Relaxed structures: MnS

In MnS, one S atom in 14 was replaced by N, P or Sb. All runs used one cell of 28 atoms, in which the atoms and the lattice relaxed.

N substituting for S in MnS (R-3m), 1 in 14, spin-polarized, relaxed in PBEsol (VASP):
{"group": "R3", "cell": {"a": 9.294, "c": 17.012}, "sites": [["Mn", "3a", 0, 0, 0.1472], ["Mn", "3a", 0, 0, 0.6386], ["Mn", "9b", 0.036, 0.1994, 0.3286], ["Mn", "9b", 0.0633, 0.2492, 0.8142], ["Mn", "9b", 0.1474, 0.73, 0.6382], ["Mn", "9b", 0.1698, 0.7027, 0.1239], ["N", "3a", 0, 0, 0.393], ["S", "3a", 0, 0, 0.8929], ["S", "9b", 0.0444, 0.2314, 0.5525], ["S", "9b", 0.0489, 0.2366, 0.0593], ["S", "9b", 0.1456, 0.7156, 0.3931], ["S", "9b", 0.1462, 0.7109, 0.8998]]}

P substituting for S in MnS (R-3m), 1 in 14, spin-polarized, relaxed in PBEsol (VASP):
{"group": "R3", "cell": {"a": 9.414, "c": 17.185}, "sites": [["Mn", "3a", 0, 0, 0.2903], ["Mn", "3a", 0, 0, 0.7812], ["Mn", "9b", 0.0416, 0.2286, 0.4584], ["Mn", "9b", 0.053, 0.2427, 0.9539], ["Mn", "9b", 0.1435, 0.7196, 0.7843], ["Mn", "9b", 0.1464, "17/24", 0.2796], ["P", "3a", 0, 0, 0.5357], ["S", "3a", 0, 0, 0.0358], ["S", "9b", 0.0429, 0.2377, 0.7014], ["S", "9b", 0.0466, 0.2343, 0.2028], ["S", "9b", 0.1385, 0.7095, 0.0367], ["S", "9b", 0.1457, 0.7133, 0.5353]]}

Sb substituting for S in MnS (R-3m), 1 in 14, spin-polarized, relaxed in PBEsol (VASP) (doubtful):
{"group": "R3", "cell": {"a": 9.411, "c": 17.441}, "sites": [["Mn", "3a", 0, 0, 0.2088], ["Mn", "3a", 0, 0, 0.7184], ["Mn", "9b", 0.0579, 0.8279, 0.8698], ["Mn", "9b", 0.0661, 0.8189, 0.3621], ["Mn", "9b", 0.1566, 0.4256, 0.2326], ["Mn", "9b", 0.1601, 0.4374, 0.7265], ["S", "3a", 0, 0, 0.9649], ["S", "9b", 0.0587, 0.8085, 0.1344], ["S", "9b", 0.0644, 0.8162, 0.6342], ["S", "9b", 0.143, 0.4175, 0.4614], ["S", "9b", 0.1474, 0.4203, 0.9602], ["Sb", "3a", 0, 0, 0.4643]]}

Sb substituting for S in MnS (R-3m), 1 in 14, spin-polarized, relaxed in r2SCAN (VASP):
{"group": "R3", "cell": {"a": 9.797, "c": 17.799}, "sites": [["Mn", "3a", 0, 0, 0.2147], ["Mn", "3a", 0, 0, 0.7149], ["Mn", "9b", 0.0469, 0.8106, 0.8806], ["Mn", "9b", 0.0532, 0.7926, 0.379], ["Mn", "9b", 0.1352, 0.4163, 0.217], ["Mn", "9b", 0.1401, 0.4319, 0.7151], ["S", "3a", 0, 0, 0.9647], ["S", "9b", 0.0416, 0.8091, 0.1317], ["S", "9b", 0.0526, 0.8146, 0.6288], ["S", "9b", 0.1431, 0.4339, 0.4641], ["S", "9b", 0.1445, 0.4281, 0.9649], ["Sb", "3a", 0, 0, 0.4621]]}
